Computed properties of TiV4Pt3 (Cmmm)

TiV4Pt3 was built from Ta5Pt3 (Cmmm) by replacing 20% of the Ta by Ti in an ordered pattern, then replacing Ta by V.

Method
The geometry is from r2SCAN (VASP, 500 eV cutoff) under symmetry constraints. Single-point runs followed with RPA@r2SCAN (VASP). Values from PBEsol (Quantum ESPRESSO) follow a separate relaxation.

Computing times, on virtual CPUs of a shared Intel Xeon server
Method | k-points | One run
r2SCAN (VASP) | 7×7×9 | not given
r2SCAN (GPAW) | 7×7×9 | 3.5 min on 8 CPUs
PBEsol (Quantum ESPRESSO) | 7×7×9 | not given
RPA@r2SCAN (VASP) | n/a | not given
One run is the wall time to compute the 8-atom cell from scratch, at fixed geometry with those k-points, plus any analysis of its bands, orbitals and charges, which differs between methods. The RPA's time for a cell covers about twenty starts of its program, on the primitive cell and several k-meshes, which count as one run.

The RPA's numerical error is about 5 meV per atom in a crystal with a clear gap and 15 in one without, or at times three times that, so it doesn't resolve smaller differences. The density of states is a broadened average over interpolated bands, and can be 20% or more from the value at the Fermi level itself.

Structure
The crystal is orthorhombic (Cmmm). Its primitive cell in JSON:
{"lattice_angstrom": [[3.7114, -4.0161, 0.0], [3.7114, 4.0161, 0.0], [0.0, 0.0, 3.8554]], "species": ["Ti", "V", "V", "V", "V", "Pt", "Pt", "Pt"], "fractional": [[0.0, 0.0, 0.0], [0.0, 0.5, 0.0], [0.5, 0.0, 0.0], [0.732, 0.268, 0.5], [0.268, 0.732, 0.5], [0.5, 0.5, 0.0], [0.2398, 0.2398, 0.5], [0.7602, 0.7602, 0.5]]}

Properties
Method | Formation energy (eV/atom) | Volume per atom (Å³) | Density of states at E_F (states/eV per atom)
r2SCAN | −0.500 | 14.37 | 0.94
PBEsol | −0.458 | 14.05 | 1.06
RPA@r2SCAN | −0.493 | n/a | n/a

It has no band gap in r2SCAN, and the states at the Fermi level are mainly V d. GAM in the program VASP has no result, as it relaxes the crystal to another structure. The machine-learned potential PET-MAD-S 1.6 has no result, as it relaxes the crystal to another structure.